Relaxed structures: BaSr

The outermost plane of Sr on both faces of a (001) film of BaSr was replaced by Ca, La or Eu. The film has 8 atoms in its cell. They relaxed, at the in-plane lattice that an earlier step gave it.

A (001) film of BaSr, about 10 Å thick, relaxed in PBEsol:
8
Lattice="6.7581 0 0 0 6.7581 0 0 0 20.1681" pbc="T T F"
Ba 0 0 6.37
Sr 3.379 3.379 6.582
Ba 3.379 0 8.989
Sr 0 3.379 8.969
Sr 0 0 11.199
Ba 3.379 3.379 11.179
Sr 3.379 0 13.586
Ba 0 3.379 13.798

A (001) film of BaSr, about 10 Å thick, relaxed in r2SCAN:
8
Lattice="6.7581 0 0 0 6.7581 0 0 0 20.1681" pbc="T T F"
Ba 0 0 6.093
Sr 3.379 3.379 6.296
Ba 3.379 0 8.891
Sr 0 3.379 8.855
Sr 0 0 11.314
Ba 3.379 3.379 11.278
Sr 3.379 0 13.872
Ba 0 3.379 14.075

A (001) film of BaSr, about 10 Å thick, with Ca for the outermost Sr, relaxed in PBEsol:
8
Lattice="6.7581 0 0 0 6.7581 0 0 0 20.4294" pbc="T T F"
Ba 0 0 6.522
Ca 3.379 3.379 6.975
Ba 3.379 0 9.136
Sr 0 3.379 9.093
Sr 0 0 11.336
Ba 3.379 3.379 11.293
Ca 3.379 0 13.454
Ba 0 3.379 13.908

A (001) film of BaSr, about 10 Å thick, with Ca for the outermost Sr, relaxed in r2SCAN:
8
Lattice="6.7581 0 0 0 6.7581 0 0 0 20.4294" pbc="T T F"
Ba 0 0 6.28
Ca 3.379 3.379 6.733
Sr 0 3.379 8.992
Ba 3.379 0 9.056
Sr 0 0 11.437
Ba 3.379 3.379 11.373
Ca 3.379 0 13.696
Ba 0 3.379 14.15

A (001) film of BaSr, about 10 Å thick, with La for the outermost Sr, relaxed in PBEsol:
8
Lattice="6.7581 0 0 0 6.7581 0 0 0 20.4294" pbc="T T F"
Ba 0 0 6.549
La 3.379 3.379 7.16
Ba 3.379 0 9.112
Sr 0 3.379 9.102
Sr 0 0 11.328
Ba 3.379 3.379 11.317
La 3.379 0 13.27
Ba 0 3.379 13.88

A (001) film of BaSr, about 10 Å thick, with La for the outermost Sr, relaxed in r2SCAN:
8
Lattice="6.7581 0 0 0 6.7581 0 0 0 20.4294" pbc="T T F"
Ba 0 0 6.299
La 3.379 3.379 6.959
Ba 3.379 0 8.978
Sr 0 3.379 9.009
Sr 0 0 11.42
Ba 3.379 3.379 11.451
La 3.379 0 13.471
Ba 0 3.379 14.13

A (001) film of BaSr, about 10 Å thick, with Eu for the outermost Sr, spin-polarized, relaxed in PBEsol:
8
Lattice="6.7581 0 0 0 6.7581 0 0 0 20.4294" pbc="T T F"
Ba 0 0 6.521
Eu 3.379 3.379 6.865
Ba 3.379 0 9.119
Sr 0 3.379 9.106
Sr 0 0 11.323
Ba 3.379 3.379 11.31
Eu 3.379 0 13.564
Ba 0 3.379 13.909

A (001) film of BaSr, about 10 Å thick, with Eu for the outermost Sr, spin-polarized, relaxed in r2SCAN:
8
Lattice="6.7581 0 0 0 6.7581 0 0 0 20.4294" pbc="T T F"
Ba 0 0 6.171
Eu 3.379 3.379 6.486
Ba 3.379 0 8.899
Sr 0 3.379 8.878
Ba 3.379 3.379 11.53
Sr 0 0 11.552
Eu 3.379 0 13.943
Ba 0 3.379 14.258
